Relaxed structures: MgLaYAg

Films of MgLaYAg with (110) faces were cut to different thicknesses. Each has the bulk's composition, and bare surfaces. The in-plane lattice was held at the bulk's, and all atoms relaxed.

The (110) surface of MgLaYAg (P4mm), 5.3 Å film, relaxed in r2SCAN (VASP):
8
Lattice="7.5661 0 0 0 5.3783 0 0 0 15.6494" pbc="T T F"
Mg 5.417 0 6.059
Ag 2.119 0 6.511
Y 3.712 2.689 6.753
La 7.476 2.689 6.866
La 7.476 0 8.783
Y 3.712 0 8.896
Ag 2.119 2.689 9.139
Mg 5.417 2.689 9.59

The (110) surface of MgLaYAg (P4mm), 5.3 Å film, relaxed in PBEsol (VASP):
8
Lattice="7.466 0 0 0 5.297 0 0 0 15.6494" pbc="T T F"
Mg 5.348 0 6.09
Ag 2.092 0 6.494
Y 3.639 2.648 6.767
La 7.397 2.648 6.902
La 7.397 0 8.747
Y 3.639 0 8.882
Ag 2.092 2.648 9.155
Mg 5.348 2.648 9.56

The (110) surface of MgLaYAg (P4mm), 7.9 Å film, relaxed in r2SCAN (VASP):
12
Lattice="7.5661 0 0 0 5.3783 0 0 0 18.2988" pbc="T T F"
Mg 5.483 0 6.447
La 0.075 2.689 6.474
Y 3.612 2.689 6.593
Ag 2.002 0 6.65
Y 3.61 0 9.149
La 7.527 0 9.149
Ag 2.039 2.689 9.149
Mg 5.519 2.689 9.149
Ag 2.002 0 11.648
Y 3.612 2.689 11.705
La 0.075 2.689 11.825
Mg 5.483 0 11.852

The (110) surface of MgLaYAg (P4mm), 7.9 Å film, relaxed in PBEsol (VASP):
12
Lattice="7.466 0 0 0 5.297 0 0 0 18.2988" pbc="T T F"
Mg 5.417 0 6.479
La 0.08 2.648 6.531
Y 3.546 2.648 6.609
Ag 1.968 0 6.683
Y 3.576 0 9.149
La 7.437 0 9.149
Ag 2.017 2.648 9.149
Mg 5.447 2.648 9.149
Ag 1.968 0 11.616
Y 3.546 2.648 11.689
Mg 5.417 0 11.82
La 0.08 2.648 11.768

The (110) surface of MgLaYAg (P4mm), 10.6 Å film, relaxed in r2SCAN (VASP):
16
Lattice="7.5661 0 0 0 5.3783 0 0 0 20.9482" pbc="T T F"
Mg 5.425 0 6.388
La 0.09 2.689 6.436
Ag 2.101 0 6.582
Y 3.617 2.689 6.67
La 7.541 0 9.012
Ag 1.932 2.689 9.135
Y 3.617 0 9.178
Mg 5.56 2.689 9.189
Ag 1.932 0 11.814
Mg 5.56 0 11.759
Y 3.617 2.689 11.77
La 7.541 2.689 11.936
Y 3.617 0 14.279
Ag 2.101 2.689 14.366
La 0.09 0 14.512
Mg 5.425 2.689 14.56

The (110) surface of MgLaYAg (P4mm), 10.6 Å film, relaxed in PBEsol (VASP):
16
Lattice="7.466 0 0 0 5.297 0 0 0 20.9482" pbc="T T F"
Mg 5.368 0 6.412
La 0.091 2.648 6.547
Ag 2.048 0 6.604
Y 3.546 2.648 6.724
La 7.453 0 9.026
Y 3.577 0 9.159
Ag 1.918 2.648 9.215
Mg 5.485 2.648 9.226
Ag 1.918 0 11.733
Mg 5.485 0 11.722
Y 3.577 2.648 11.79
La 7.453 2.648 11.922
Y 3.546 0 14.224
Ag 2.048 2.648 14.344
La 0.091 0 14.401
Mg 5.368 2.648 14.536
